Relaxed structures: SnGe

The crystal structure of SnGe at 4.5 GPa was changed from zinc blende to NiAs type or wurtzite. The composition was held, and the atoms and the lattice relaxed at 4.5 GPa within each structure's symmetry.

SnGe (P63/mmc), at 4.5 GPa, relaxed in PBE (VASP):
{"group": "P6_3/mmc", "cell": {"a": 3.831, "c": 7.231}, "sites": [["Ge", "2c", "1/3", "2/3", 0.25], ["Sn", "2a", 0, 0, 0]]}

SnGe (P63mc), at 4.5 GPa, relaxed in PBE (VASP):
{"group": "P6_3mc", "cell": {"a": 4.264, "c": 7.014}, "sites": [["Ge", "2b", "1/3", "2/3", 0.3752], ["Sn", "2b", "1/3", "2/3", 0.0008]]}
